Relaxed structures: W3MoS2Se6

A uniaxial stress strained W3MoS2Se6 along [11-20]. Positive strain is tensile. The atoms and the rest of the lattice relaxed, so that the only stress is the imposed one.

W3MoS2Se6 (P3m1), relaxed in PBE+D3(BJ) (GPAW):
{"group": "P3m1", "cell": {"a": 3.244, "c": 25.191}, "sites": [["Mo", "1a", 0, 0, 0.3782], ["S", "1a", 0, 0, 0.5624], ["S", "1c", "2/3", "1/3", 0.8086], ["Se", "1a", 0, 0, 0.0571], ["Se", "1a", 0, 0, 0.1919], ["Se", "1a", 0, 0, 0.6911], ["Se", "1c", "2/3", "1/3", 0.3113], ["Se", "1c", "2/3", "1/3", 0.4451], ["Se", "1c", "2/3", "1/3", 0.9372], ["W", "1a", 0, 0, 0.8694], ["W", "1c", "2/3", "1/3", 0.1244], ["W", "1c", "2/3", "1/3", 0.6232]]}

W3MoS2Se6 (P3m1), -2.4% uniaxial strain along [11-20], relaxed in PBE+D3(BJ) (GPAW):
{"group": "Cm", "cell": {"a": 5.642, "b": 3.166, "c": 25.284, "beta": 90.0}, "sites": [["Mo", "2a", 0.4998, 0.5, 0.3782], ["S", "2a", 0.0023, 0, 0.5623], ["S", "2a", 0.3309, 0, 0.8084], ["Se", "2a", 0.0021, 0, 0.6914], ["Se", "2a", 0.0024, 0, 0.192], ["Se", "2a", 0.0024, 0, 0.0567], ["Se", "2a", 0.3311, 0, 0.9374], ["Se", "2a", 0.3311, 0, 0.3112], ["Se", "2a", 0.3311, 0, 0.4454], ["W", "2a", 0.3337, 0, 0.6233], ["W", "2a", 0.3337, 0, 0.1243], ["W", "2a", 0.4995, 0.5, 0.8693]]}

W3MoS2Se6 (P3m1), -1.2% uniaxial strain along [11-20], relaxed in PBE+D3(BJ) (GPAW):
{"group": "Cm", "cell": {"a": 5.631, "b": 3.205, "c": 25.238, "beta": 90.0}, "sites": [["Mo", "2a", 0.4999, 0.5, 0.3782], ["S", "2a", 0.0012, 0, 0.5623], ["S", "2a", 0.3321, 0, 0.8085], ["Se", "2a", 0.0011, 0, 0.6912], ["Se", "2a", 0.0012, 0, 0.192], ["Se", "2a", 0.0012, 0, 0.057], ["Se", "2a", 0.3322, 0, 0.9373], ["Se", "2a", 0.3322, 0, 0.3112], ["Se", "2a", 0.3322, 0, 0.4453], ["W", "2a", 0.3335, 0, 0.6232], ["W", "2a", 0.3336, 0, 0.1244], ["W", "2a", 0.4997, 0.5, 0.8694]]}

W3MoS2Se6 (P3m1), +1.2% uniaxial strain along [11-20], relaxed in PBE+D3(BJ) (GPAW):
{"group": "Cm", "cell": {"a": 5.605, "b": 3.283, "c": 25.145, "beta": 90.0}, "sites": [["Mo", "2a", 0.4998, 0.5, 0.3782], ["S", "2a", 0.0013, 0, 0.5626], ["S", "2a", 0.1653, 0.5, 0.8087], ["Se", "2a", 0.0012, 0, 0.6909], ["Se", "2a", 0.0013, 0, 0.1918], ["Se", "2a", 0.0013, 0, 0.0572], ["Se", "2a", 0.1654, 0.5, 0.9371], ["Se", "2a", 0.1654, 0.5, 0.3114], ["Se", "2a", 0.1654, 0.5, 0.445], ["W", "2a", 0.1669, 0.5, 0.1244], ["W", "2a", 0.1669, 0.5, 0.6232], ["W", "2a", 0.4996, 0.5, 0.8694]]}

W3MoS2Se6 (P3m1), +2.4% uniaxial strain along [11-20], relaxed in PBE+D3(BJ) (GPAW):
{"group": "Cm", "cell": {"a": 5.591, "b": 3.322, "c": 25.102, "beta": 90.0}, "sites": [["Mo", "2a", 0.4992, 0.5, 0.6218], ["S", "2a", 0.0032, 0, 0.4373], ["S", "2a", 0.1636, 0.5, 0.1911], ["Se", "2a", 0.0029, 0, 0.8083], ["Se", "2a", 0.0029, 0, 0.9427], ["Se", "2a", 0.003, 0, 0.3092], ["Se", "2a", 0.1637, 0.5, 0.063], ["Se", "2a", 0.1637, 0.5, 0.6885], ["Se", "2a", 0.1637, 0.5, 0.5551], ["W", "2a", 0.1674, 0.5, 0.8756], ["W", "2a", 0.1678, 0.5, 0.3768], ["W", "2a", 0.4989, 0.5, 0.1306]]}

W3MoS2Se6 (P3m1), +2.4% uniaxial strain along [11-20], other dimensions held, relaxed in PBE+D3(BJ) (GPAW):
{"group": "Cm", "cell": {"a": 5.618, "b": 3.322, "c": 25.191, "beta": 90.0}, "sites": [["Mo", "2a", 0.4993, 0.5, 0.3781], ["S", "2a", 0.0026, 0, 0.563], ["S", "2a", 0.1641, 0.5, 0.8092], ["Se", "2a", 0.0023, 0, 0.1913], ["Se", "2a", 0.0024, 0, 0.0576], ["Se", "2a", 0.0025, 0, 0.6905], ["Se", "2a", 0.1642, 0.5, 0.9368], ["Se", "2a", 0.1643, 0.5, 0.3118], ["Se", "2a", 0.1643, 0.5, 0.4445], ["W", "2a", 0.1673, 0.5, 0.1244], ["W", "2a", 0.1677, 0.5, 0.6232], ["W", "2a", 0.4991, 0.5, 0.8695]]}
